Relaxed structures: Ca2Rh2Sb

Films of Ca2Rh2Sb were cut with (010) or (100) faces. Each has the bulk's composition, and bare surfaces. Indices refer to the conventional cell of the ordered crystal (C2/c). The in-plane lattice was held at the bulk's, and all atoms relaxed.

The (010) surface of Ca2Rh2Sb (C2/c), 11.3 Å film, relaxed in r2SCAN:
40
Lattice="7.9292 0.0047 0 -2.2245 9.7019 0 0 0 23.0942" pbc="T T F"
Sb 1.982 0.001 6.55
Ca 1.973 3.16 6.561
Ca -0.232 6.545 6.561
Rh -0.223 1.261 6.65
Rh 1.963 8.444 6.65
Sb 5.947 0.003 8.036
Rh 3.662 1.29 8.096
Ca 5.995 3.325 8.063
Ca 3.674 6.383 8.063
Rh -1.922 8.415 8.096
Rh 3.147 3.593 9.24
Rh 6.523 6.116 9.24
Ca 0.851 1.421 9.357
Sb 0.87 4.852 9.37
Ca 0.89 8.283 9.357
Sb 4.835 4.854 10.778
Ca 4.799 1.413 10.936
Rh 7.107 3.545 10.888
Rh 2.562 6.164 10.888
Ca 4.87 8.296 10.936
Rh -0.29 1.311 12.207
Ca 2.018 3.443 12.158
Ca -0.278 6.261 12.158
Rh 2.03 8.393 12.207
Sb 1.982 0.001 12.316
Sb 5.947 0.003 13.724
Ca 5.966 3.435 13.737
Ca 3.703 6.274 13.737
Rh 3.67 1.262 13.854
Rh -1.93 8.442 13.854
Ca 0.822 1.53 15.031
Rh 3.155 3.566 14.998
Rh 6.515 6.143 14.998
Ca 0.918 8.174 15.031
Sb 0.87 4.852 15.058
Rh 7.04 3.595 16.444
Rh 2.629 6.114 16.444
Ca 4.844 1.696 16.533
Sb 4.835 4.854 16.544
Ca 4.825 8.013 16.533

The (010) surface of Ca2Rh2Sb (C2/c), 11.3 Å film, relaxed in PBEsol:
40
Lattice="7.8848 0.0024 0 -2.2148 9.6068 0 0 0 23.0942" pbc="T T F"
Sb 1.971 0.001 6.566
Ca 1.971 3.145 6.606
Ca -0.244 6.463 6.606
Rh -0.201 1.287 6.709
Rh 1.929 8.321 6.709
Sb 5.914 0.002 8.044
Rh 3.642 1.28 8.113
Ca 5.954 3.295 8.098
Ca 3.658 6.316 8.098
Rh -1.914 8.328 8.113
Rh 3.13 3.555 9.266
Rh 6.482 6.056 9.266
Ca 0.85 1.41 9.374
Sb 0.864 4.804 9.377
Ca 0.878 8.198 9.374
Sb 4.806 4.805 10.806
Ca 4.773 1.398 10.936
Rh 7.067 3.506 10.895
Rh 2.545 6.104 10.895
Ca 4.839 8.213 10.936
Rh -0.29 1.299 12.2
Ca 2.004 3.408 12.158
Ca -0.276 6.2 12.158
Rh 2.017 8.309 12.2
Sb 1.971 0.001 12.288
Sb 5.914 0.002 13.718
Ca 5.928 3.396 13.721
Ca 3.685 6.215 13.721
Rh 3.647 1.251 13.828
Rh -1.919 8.357 13.828
Ca 0.823 1.511 14.996
Rh 3.136 3.526 14.981
Rh 6.477 6.084 14.981
Ca 0.904 8.097 14.996
Sb 0.864 4.804 15.05
Rh 6.979 3.519 16.385
Rh 2.634 6.091 16.385
Ca 4.806 1.661 16.488
Sb 4.806 4.805 16.528
Ca 4.806 7.949 16.488

The (100) surface of Ca2Rh2Sb (C2/c), 14.4 Å film, relaxed in r2SCAN:
30
Lattice="5.6969 0 0 0 7.9292 0 0 0 25.4508" pbc="T T F"
Ca 1.94 2.098 6.41
Ca 3.757 6.062 6.41
Rh 4.858 3.199 6.758
Rh 0.839 7.164 6.758
Sb 4.947 0.914 7.892
Sb 0.75 4.879 7.892
Rh 0.798 2.598 9.194
Rh 4.899 6.562 9.194
Ca 3.642 3.738 9.297
Ca 2.055 7.703 9.297
Ca 4.889 0.895 11.29
Ca 0.807 4.86 11.29
Rh 2.061 2.026 11.426
Rh 3.635 5.991 11.426
Sb 3.576 3.717 12.725
Sb 2.121 7.681 12.725
Rh 3.635 1.443 14.025
Rh 2.061 5.407 14.025
Ca 0.807 2.574 14.16
Ca 4.889 6.538 14.16
Ca 3.642 3.695 16.153
Ca 2.055 7.66 16.153
Rh 4.899 0.871 16.257
Rh 0.798 4.836 16.257
Sb 0.75 2.555 17.559
Sb 4.947 6.519 17.559
Rh 0.839 0.269 18.693
Rh 4.858 4.234 18.693
Ca 3.757 1.371 19.04
Ca 1.94 5.336 19.04
